Crystal record: Mn7Zn5B3 (Pmma)

The starting structure is that of Ir7Zn5B3 (Pmma), with Ir replaced by Mn.

Method
VASP relaxed the atoms and the lattice in PBE, with PBE PAW potentials (B, Mn_pv, Zn), a 520 eV cutoff, Gaussian smearing of 0.1 eV and 3×10×3 k-points along the computed cell's own vectors. The spins are collinear and spin–orbit coupling is left out, so no moment has an orbital part. An atom's moment is the part within a sphere round it, so the atoms' moments needn't add up to the cell's. In a test, such moments on V to Ni lay typically 0.2 to 0.4 μB from measured ordered moments. In a test, a search of spin orders like the one below ended with antiparallel spins for three in four known antiferromagnets, and with parallel ones for seven in eight ferromagnets.

Computing times, on virtual CPUs of a shared server
Method | k-points | Work | Runs | Total CPU time
PBE (VASP) | 3×10×3 | 1 cell of 30 atoms, relaxed | 4 | 26 h
A total includes any relaxation, mostly from another method's geometry, and further runs for band edges, spin states, other properties or references, whose cells and meshes can differ.

The PBE formation energy is against the pure elements, each relaxed by the same method, and has no fitted corrections. In a test on known compounds, such values lay typically 0.05 eV per atom from measured enthalpies, and over 0.18 in one case of ten. It doesn't show whether the crystal is stable against other compounds.

Structure
The crystal is orthorhombic, Pmma (No. 51), with a = 11.092 Å, b = 2.791 Å, c = 11.044 Å. These and the sites are of the conventional cell, and the computed one has 30 atoms.

Element | Site | Position | Spin moment in PBE (μB)
B | 2f | 3/4, 1/2, 0.0353 | −0.17
B | 4j | 0.1143, 1/2, 0.4158 | −0.13
Mn | 2c | 0, 0, 1/2 | 1.55
Mn | 2e | 3/4, 0, 0.1771 | 2.68
Mn | 2e | 1/4, 0, 0.4550 | 1.90
Mn | 4i | 0.1382, 0, 0.0552 | 2.25
Mn | 4i | 0.0579, 0, 0.2831 | 2.42
Zn | 2f | 1/4, 1/2, 0.2331 | −0.04
Zn | 4j | 0.5512, 1/2, 0.1211 | −0.04
Zn | 4j | 0.1361, 1/2, 0.6446 | −0.04

Results
Net spin moment of the 30-atom cell: PBE gives 30.04 μB
Formation energy: PBE gives −0.067 eV/atom
Volume: PBE gives 11.40 Å³ per atom

In PBE the state given has parallel spins, and no gap or one of under 0.1 eV. Its spins started with sizes of 4 μB on Mn. The crystal was first relaxed from a start with parallel spins, and two other patterns of signs were then tried at that geometry. The first state is the one given. The nearest other had antiparallel spins that don't cancel, with a net moment of 24.31 μB for this cell, and lay 33 meV per atom of Mn above it. An order that wasn't tried may lie lower. The relaxation kept the symmetry of the atoms and their starting spins. Any distortions of under 0.02 Å were then averaged out.